Relaxed structures from a DFT study of V on Si's site in Si (Fd-3m)

They can include metastable forms, forms that only their symmetry keeps from distorting, and reference structures, such as a clean host or a free molecule. Many lattices were held, and may come from another functional.

A supercell with the defect (63 Si and 1 V atoms, charge -1, net moment 2 μB), relaxed in r2SCAN:
64
Lattice="0 0 10.8796 0 -10.8796 0 10.8796 0 0" pbc="T T T"
V 0.678 -10.201 0.685
Si 6.12 -10.2 0.682
Si 3.41 -7.469 0.673
Si 8.829 -7.469 0.692
Si 0.68 -4.76 0.682
Si 6.119 -4.76 0.682
Si 3.41 -2.051 0.692
Si 8.829 -2.051 0.673
Si 4.755 -8.841 2.041
Si 2.039 -6.124 2.041
Si 7.471 -6.111 2.037
Si 4.768 -3.408 2.037
Si 10.201 -3.395 2.041
Si 7.484 -0.679 2.041
Si 10.157 -8.797 2.085
Si 2.082 -0.722 2.085
Si 3.41 -10.209 3.413
Si 8.828 -10.19 3.413
Si 0.67 -7.469 3.413
Si 6.12 -7.483 3.399
Si 3.396 -4.759 3.399
Si 8.842 -4.76 3.399
Si 0.689 -2.051 3.413
Si 6.119 -2.037 3.399
Si 2.038 -8.841 4.757
Si 7.471 -8.845 4.771
Si 4.758 -6.122 4.76
Si 10.205 -6.111 4.771
Si 2.034 -3.409 4.771
Si 7.481 -3.398 4.76
Si 4.768 -0.674 4.771
Si 10.2 -0.679 4.757
Si 0.68 -10.2 6.122
Si 6.119 -10.2 6.123
Si 3.396 -7.483 6.123
Si 8.842 -7.483 6.121
Si 0.68 -4.76 6.123
Si 6.119 -4.76 6.122
Si 3.396 -2.037 6.121
Si 8.842 -2.037 6.123
Si 4.767 -8.845 7.474
Si 10.2 -8.841 7.487
Si 2.034 -6.112 7.474
Si 7.481 -6.122 7.484
Si 4.758 -3.398 7.484
Si 10.205 -3.408 7.474
Si 2.039 -0.679 7.487
Si 7.471 -0.675 7.474
Si 3.41 -10.19 8.832
Si 8.829 -10.209 8.831
Si 0.689 -7.47 8.832
Si 6.119 -7.483 8.845
Si 3.397 -4.76 8.845
Si 8.842 -4.759 8.845
Si 0.67 -2.05 8.831
Si 6.12 -2.037 8.845
Si 2.08 -8.8 10.162
Si 7.484 -8.841 10.203
Si 4.768 -6.111 10.207
Si 10.201 -6.124 10.203
Si 2.039 -3.395 10.203
Si 7.471 -3.409 10.208
Si 4.755 -0.679 10.203
Si 10.157 -0.722 10.16

A supercell with the defect (215 Si and 1 V atoms, charge -1, net moment 2 μB), relaxed in r2SCAN:
216
Lattice="0 0 16.3194 0 -16.3194 0 16.3194 0 0" pbc="T T T"
V 0.68 -15.64 0.68
Si 6.116 -15.64 0.68
Si 11.564 -15.64 0.68
Si 3.414 -12.906 0.67
Si 8.84 -12.92 0.68
Si 14.266 -12.906 0.69
Si 0.68 -10.204 0.68
Si 6.131 -10.189 0.679
Si 11.549 -10.189 0.68
Si 3.4 -7.48 0.68
Si 8.84 -7.48 0.68
Si 14.28 -7.48 0.68
Si 0.68 -4.756 0.68
Si 6.131 -4.771 0.68
Si 11.549 -4.771 0.679
Si 3.414 -2.054 0.69
Si 14.266 -2.054 0.67
Si 8.84 -2.04 0.68
Si 4.753 -14.28 2.039
Si 10.201 -14.28 2.04
Si 2.039 -11.566 2.039
Si 7.48 -11.559 2.041
Si 12.905 -11.545 2.034
Si 4.76 -8.839 2.041
Si 10.194 -8.834 2.041
Si 15.64 -8.841 2.04
Si 2.039 -6.118 2.04
Si 7.485 -6.125 2.041
Si 12.919 -6.12 2.041
Si 4.773 -3.414 2.034
Si 10.199 -3.4 2.041
Si 15.64 -3.393 2.039
Si 7.478 -0.679 2.04
Si 12.926 -0.679 2.039
Si 15.594 -14.234 2.085
Si 2.085 -0.725 2.085
Si 3.414 -15.65 3.413
Si 8.84 -15.64 3.399
Si 14.266 -15.63 3.413
Si 0.67 -12.906 3.413
Si 6.117 -12.923 3.396
Si 11.562 -12.92 3.4
Si 3.397 -10.203 3.396
Si 8.84 -10.2 3.4
Si 14.28 -10.202 3.4
Si 0.68 -7.48 3.399
Si 6.12 -7.48 3.4
Si 11.56 -7.48 3.4
Si 3.4 -4.758 3.4
Si 8.84 -4.76 3.4
Si 14.283 -4.757 3.396
Si 0.69 -2.054 3.413
Si 6.118 -2.04 3.4
Si 11.563 -2.037 3.396
Si 2.039 -14.28 4.754
Si 7.48 -14.279 4.76
Si 12.905 -14.286 4.774
Si 4.757 -11.562 4.758
Si 10.2 -11.56 4.759
Si 15.646 -11.545 4.774
Si 2.04 -8.839 4.76
Si 7.479 -8.84 4.76
Si 12.92 -8.84 4.759
Si 4.759 -6.118 4.759
Si 10.2 -6.119 4.76
Si 15.639 -6.12 4.76
Si 2.033 -3.414 4.774
Si 7.478 -3.399 4.759
Si 12.922 -3.397 4.758
Si 4.773 -0.673 4.774
Si 10.199 -0.68 4.76
Si 15.64 -0.679 4.754
Si 0.68 -15.64 6.115
Si 6.131 -15.64 6.13
Si 11.549 -15.639 6.13
Si 3.397 -12.923 6.117
Si 8.84 -12.919 6.119
Si 14.28 -12.92 6.117
Si 0.68 -10.189 6.13
Si 6.118 -10.202 6.118
Si 11.561 -10.201 6.119
Si 3.401 -7.48 6.119
Si 8.84 -7.48 6.119
Si 14.279 -7.48 6.119
Si 0.681 -4.771 6.13
Si 6.119 -4.759 6.119
Si 11.562 -4.758 6.118
Si 3.4 -2.04 6.117
Si 8.84 -2.041 6.119
Si 14.283 -2.037 6.117
Si 4.76 -14.279 7.48
Si 10.194 -14.279 7.485
Si 15.64 -14.28 7.478
Si 2.04 -11.559 7.48
Si 7.479 -11.559 7.479
Si 12.92 -11.56 7.479
Si 4.76 -8.84 7.479
Si 10.2 -8.84 7.48
Si 15.639 -8.834 7.485
Si 2.04 -6.125 7.485
Si 7.479 -6.119 7.48
Si 12.919 -6.119 7.479
Si 4.759 -3.399 7.479
Si 10.2 -3.4 7.479
Si 15.639 -3.4 7.48
Si 2.039 -0.679 7.478
Si 7.485 -0.68 7.485
Si 12.919 -0.68 7.48
Si 3.4 -15.64 8.839
Si 8.84 -15.64 8.839
Si 14.28 -15.64 8.839
Si 0.68 -12.92 8.839
Si 6.12 -12.919 8.839
Si 11.56 -12.919 8.839
Si 3.401 -10.2 8.839
Si 8.84 -10.2 8.839
Si 14.279 -10.2 8.839
Si 0.68 -7.48 8.839
Si 6.12 -7.48 8.839
Si 11.56 -7.48 8.839
Si 3.401 -4.76 8.839
Si 8.84 -4.76 8.839
Si 14.279 -4.76 8.839
Si 0.68 -2.04 8.839
Si 6.12 -2.041 8.839
Si 11.56 -2.041 8.839
Si 2.039 -14.28 10.202
Si 7.485 -14.279 10.195
Si 12.919 -14.279 10.2
Si 4.759 -11.56 10.201
Si 10.2 -11.559 10.201
Si 15.639 -11.559 10.2
Si 2.04 -8.834 10.195
Si 7.479 -8.84 10.2
Si 12.919 -8.84 10.201
Si 4.76 -6.119 10.201
Si 10.2 -6.119 10.2
Si 15.639 -6.125 10.195
Si 2.04 -3.4 10.2
Si 7.479 -3.4 10.201
Si 12.92 -3.399 10.201
Si 4.76 -0.68 10.2
Si 10.194 -0.68 10.195
Si 15.64 -0.679 10.202
Si 6.131 -15.639 11.549
Si 11.549 -15.64 11.549
Si 0.681 -10.189 11.549
Si 0.68 -4.771 11.549
Si 0.68 -15.64 11.564
Si 3.4 -12.92 11.561
Si 8.84 -12.919 11.56
Si 14.283 -12.923 11.562
Si 6.119 -10.201 11.56
Si 11.562 -10.202 11.561
Si 3.401 -7.48 11.56
Si 8.84 -7.48 11.56
Si 14.279 -7.48 11.56
Si 6.118 -4.758 11.561
Si 11.561 -4.759 11.56
Si 3.397 -2.037 11.562
Si 8.84 -2.041 11.56
Si 14.28 -2.04 11.561
Si 4.773 -14.286 12.906
Si 10.199 -14.279 12.919
Si 15.64 -14.28 12.926
Si 7.478 -11.56 12.921
Si 12.922 -11.562 12.922
Si 2.033 -11.545 12.906
Si 4.759 -8.84 12.921
Si 10.2 -8.84 12.92
Si 15.639 -8.839 12.919
Si 2.04 -6.12 12.919
Si 7.479 -6.119 12.92
Si 12.92 -6.118 12.921
Si 4.757 -3.397 12.922
Si 10.2 -3.399 12.921
Si 15.646 -3.414 12.906
Si 2.039 -0.679 12.926
Si 7.48 -0.68 12.919
Si 12.905 -0.673 12.906
Si 3.414 -15.63 14.266
Si 8.84 -15.64 14.28
Si 14.266 -15.65 14.266
Si 0.69 -12.906 14.266
Si 6.118 -12.92 14.279
Si 11.563 -12.923 14.283
Si 3.4 -10.202 14.279
Si 8.84 -10.2 14.279
Si 14.283 -10.203 14.283
Si 0.68 -7.48 14.28
Si 6.12 -7.48 14.279
Si 11.56 -7.48 14.279
Si 3.397 -4.757 14.283
Si 8.84 -4.76 14.279
Si 14.28 -4.758 14.279
Si 0.67 -2.054 14.266
Si 6.117 -2.037 14.283
Si 11.562 -2.04 14.279
Si 7.478 -14.28 15.64
Si 12.926 -14.28 15.641
Si 2.085 -14.234 15.595
Si 10.199 -11.559 15.639
Si 15.64 -11.566 15.641
Si 4.773 -11.545 15.646
Si 2.039 -8.841 15.64
Si 7.485 -8.834 15.639
Si 12.919 -8.839 15.639
Si 4.76 -6.12 15.639
Si 10.194 -6.125 15.639
Si 15.64 -6.118 15.64
Si 2.039 -3.393 15.641
Si 7.48 -3.4 15.639
Si 12.905 -3.414 15.646
Si 4.753 -0.679 15.641
Si 10.201 -0.679 15.64
Si 15.594 -0.725 15.595

A supercell with the defect (63 Si and 1 V atoms, charge -1, net moment 2 μB), relaxed in HSE06 with r2SCAN's correction to the forces for the k-mesh:
64
Lattice="0 0 10.8634 0 -10.8634 0 10.8634 0 0" pbc="T T T"
V 0.68 -10.187 0.679
Si 6.111 -10.185 0.678
Si 3.408 -7.456 0.667
Si 8.814 -7.456 0.69
Si 0.68 -4.753 0.678
Si 6.112 -4.754 0.678
Si 3.409 -2.051 0.688
Si 8.814 -2.051 0.667
Si 4.746 -8.826 2.037
Si 2.034 -6.115 2.037
Si 7.458 -6.1 2.033
Si 4.762 -3.404 2.032
Si 10.184 -3.388 2.037
Si 7.473 -0.676 2.037
Si 10.135 -8.777 2.086
Si 2.086 -0.728 2.087
Si 3.409 -10.196 3.407
Si 8.814 -10.173 3.407
Si 0.668 -7.456 3.407
Si 6.112 -7.472 3.391
Si 3.393 -4.753 3.39
Si 8.83 -4.754 3.391
Si 0.691 -2.05 3.408
Si 6.111 -2.035 3.39
Si 2.034 -8.826 4.749
Si 10.184 -0.676 4.748
Si 7.457 -8.831 4.764
Si 4.749 -6.112 4.752
Si 10.189 -6.1 4.764
Si 2.031 -3.404 4.763
Si 7.47 -3.392 4.752
Si 4.762 -0.673 4.763
Si 0.68 -10.185 6.11
Si 6.112 -10.186 6.11
Si 3.393 -7.473 6.11
Si 8.83 -7.472 6.109
Si 0.68 -4.754 6.11
Si 6.112 -4.754 6.109
Si 3.393 -2.035 6.109
Si 8.831 -2.035 6.11
Si 4.761 -8.831 7.46
Si 10.184 -8.826 7.475
Si 2.031 -6.101 7.46
Si 7.469 -6.112 7.472
Si 4.75 -3.392 7.472
Si 10.189 -3.404 7.46
Si 2.035 -0.677 7.475
Si 7.459 -0.673 7.46
Si 3.409 -10.175 8.813
Si 8.814 -10.196 8.813
Si 0.691 -7.456 8.814
Si 6.111 -7.473 8.828
Si 3.393 -4.754 8.828
Si 8.831 -4.754 8.828
Si 0.67 -2.051 8.812
Si 6.112 -2.035 8.829
Si 2.084 -8.778 10.138
Si 10.135 -0.727 10.136
Si 7.473 -8.826 10.187
Si 4.761 -6.101 10.19
Si 10.184 -6.115 10.187
Si 2.035 -3.389 10.186
Si 7.458 -3.404 10.19
Si 4.747 -0.677 10.186

A supercell with the defect (63 Si and 1 V atoms, charge -1, net moment 2 μB), relaxed in PBEsol with r2SCAN's correction to the forces for the k-mesh:
64
Lattice="0 0 10.8716 0 -10.8716 0 10.8716 0 0" pbc="T T T"
V 0.68 -10.193 0.679
Si 6.116 -10.193 0.679
Si 3.406 -7.467 0.672
Si 8.826 -7.467 0.685
Si 0.68 -4.757 0.679
Si 6.116 -4.757 0.679
Si 3.406 -2.047 0.685
Si 8.826 -2.047 0.672
Si 4.751 -8.834 2.038
Si 2.036 -6.119 2.038
Si 7.466 -6.107 2.034
Si 4.762 -3.403 2.034
Si 10.193 -3.392 2.038
Si 7.478 -0.677 2.038
Si 10.163 -8.804 2.068
Si 2.066 -0.707 2.068
Si 3.406 -10.2 3.404
Si 8.826 -10.186 3.404
Si 0.674 -7.467 3.404
Si 6.117 -7.478 3.393
Si 3.395 -4.756 3.393
Si 8.837 -4.758 3.393
Si 0.687 -2.047 3.404
Si 6.115 -2.036 3.393
Si 2.036 -8.834 4.753
Si 7.466 -8.837 4.764
Si 4.754 -6.116 4.755
Si 10.196 -6.107 4.764
Si 2.033 -3.403 4.764
Si 7.475 -3.395 4.755
Si 4.762 -0.674 4.764
Si 10.193 -0.677 4.753
Si 0.68 -10.193 6.114
Si 6.116 -10.193 6.114
Si 3.395 -7.478 6.115
Si 8.837 -7.478 6.114
Si 0.68 -4.757 6.114
Si 6.116 -4.757 6.114
Si 3.395 -2.036 6.114
Si 8.837 -2.036 6.115
Si 4.762 -8.837 7.468
Si 10.193 -8.834 7.479
Si 2.033 -6.107 7.468
Si 7.475 -6.116 7.477
Si 4.754 -3.395 7.477
Si 10.196 -3.403 7.468
Si 2.036 -0.677 7.479
Si 7.466 -0.674 7.468
Si 3.406 -10.186 8.824
Si 8.826 -10.2 8.824
Si 0.687 -7.467 8.824
Si 6.115 -7.478 8.836
Si 3.395 -4.758 8.836
Si 8.837 -4.756 8.836
Si 0.674 -2.047 8.824
Si 6.117 -2.036 8.836
Si 2.066 -8.804 10.165
Si 7.478 -8.834 10.194
Si 4.762 -6.107 10.198
Si 10.193 -6.119 10.194
Si 2.036 -3.392 10.194
Si 7.466 -3.403 10.198
Si 4.751 -0.677 10.194
Si 10.163 -0.707 10.165
